Relaxed structures: Si2CGe

One point defect at a time was put into Si2CGe: Si-on-Ge antisite (site 2 of 2); H interstitial. The perfect cell has 32 atoms. Its lattice was held, and the atoms relaxed.

A neutral Si-on-Ge antisite (site 2 of 2) in Si2CGe (P3m1), 32-atom cell, relaxed in r2SCAN (VASP):
{"group": "P3m1", "cell": {"a": 6.943, "c": 11.699}, "sites": [["C", "1a", 0, 0, 0.4829], ["C", "1c", "2/3", "1/3", 0.2722], ["C", "3d", 0.1666, 0.3333, 0.2719], ["C", "3d", 0.5001, 0.0002, 0.483], ["Ge", "1b", "1/3", "2/3", 0.7344], ["Ge", "3d", 0.3332, 0.1666, 0.7347], ["Ge", "3d", 0.5001, 0.0002, 0.0228], ["Si", "1a", 0, 0, 0.0209], ["Si", "1a", 0, 0, 0.2229], ["Si", "1a", 0, 0, 0.6453], ["Si", "1b", "1/3", "2/3", 0.9349], ["Si", "1c", "2/3", "1/3", 0.4349], ["Si", "3d", 0.0002, 0.5001, 0.2252], ["Si", "3d", 0.1664, 0.3328, 0.4347], ["Si", "3d", 0.3299, 0.165, 0.9355], ["Si", "3d", 0.5, 0.0001, 0.6454]]}

A neutral Si-on-Ge antisite (site 2 of 2) in Si2CGe (P3m1), 32-atom cell, relaxed in PBEsol (GPAW):
{"group": "P3m1", "cell": {"a": 6.882, "c": 11.817}, "sites": [["C", "1a", 0, 0, 0.48], ["C", "1c", "2/3", "1/3", 0.2732], ["C", "3d", 0.1666, 0.3332, 0.2728], ["C", "3d", 0.5001, 0.0001, 0.4798], ["Ge", "1b", "1/3", "2/3", 0.7348], ["Ge", "3d", 0.3332, 0.1666, 0.7353], ["Ge", "3d", 0.5003, 0.0006, 0.0268], ["Si", "1a", 0, 0, 0.025], ["Si", "1a", 0, 0, 0.2266], ["Si", "1a", 0, 0, 0.6404], ["Si", "1b", "1/3", "2/3", 0.9333], ["Si", "1c", "2/3", "1/3", 0.4347], ["Si", "3d", 0.0002, 0.5001, 0.2295], ["Si", "3d", 0.1664, 0.3328, 0.4344], ["Si", "3d", 0.3284, 0.1642, 0.9344], ["Si", "3d", 0.5001, 0.0003, 0.6403]]}

A neutral H interstitial in Si2CGe (P3m1), 32-atom cell, relaxed in r2SCAN (VASP):
33
Lattice="6.9426 0 0 -3.4713 6.0125 0 0 0 11.6986" pbc="T T T"
Ge 3.471 1.708 0.288
Ge 0 2.137 0.282
Ge -1.8 5.013 0.338
Ge 1.8 5.013 0.338
Si 3.471 2.059 2.644
Si 0 2.077 2.659
Si -1.748 5.092 2.686
Si 1.748 5.092 2.686
C 1.724 1.075 3.222
C 5.219 1.075 3.222
C 0 4.083 3.225
C 3.471 4.099 3.212
Si 1.732 1.088 5.116
Si 5.21 1.088 5.116
Si 0 4.09 5.124
Si 3.471 4.089 5.102
C 3.471 2.108 5.628
C 0 2.092 5.702
C -1.737 5.088 5.682
C 1.737 5.088 5.682
Si 3.471 2.241 7.498
Si 0 2.056 7.603
Si -1.679 5.126 7.577
Si 1.679 5.126 7.577
Ge 0 0.034 8.631
Ge 3.471 0.284 8.566
Ge -1.712 3.118 8.654
Ge 1.712 3.118 8.654
H 0 4.211 10.043
Si 0 5.592 10.775
Si 0 0.1 10.975
Si 1.863 2.974 10.988
Si 5.08 2.974 10.988

A neutral H interstitial in Si2CGe (P3m1), 32-atom cell, relaxed in PBEsol (GPAW):
33
Lattice="6.8819 0 0 -3.441 5.9599 0 0 0 11.8171" pbc="T T T"
Ge 0 2.236 0.303
Ge -1.823 4.983 0.35
Ge 1.823 4.983 0.35
Ge 3.441 1.498 0.406
Si 0 2.071 2.715
Si 3.441 2.065 2.738
Si -1.724 5.062 2.743
Si 1.724 5.062 2.743
C 1.707 1.077 3.269
C 5.175 1.077 3.269
C 0 4.059 3.265
C 3.441 4.086 3.258
Si 1.715 1.08 5.172
Si 5.166 1.08 5.172
Si 0 4.066 5.175
Si 3.441 4.074 5.165
C 3.441 2.079 5.646
C 0 2.083 5.736
C -1.715 5.053 5.721
C 1.715 5.053 5.721
Si 3.441 2.34 7.505
Si 0 1.974 7.637
Si -1.588 5.09 7.622
Si 1.588 5.09 7.622
Ge 3.441 0.418 8.703
Ge 3.441 5.91 8.709
Ge -1.658 3.088 8.772
Ge 1.658 3.088 8.772
H 0 4.037 10.009
Si 0 5.39 10.821
Si 0 0.208 11.053
Si 1.979 2.916 11.115
Si 4.903 2.916 11.115
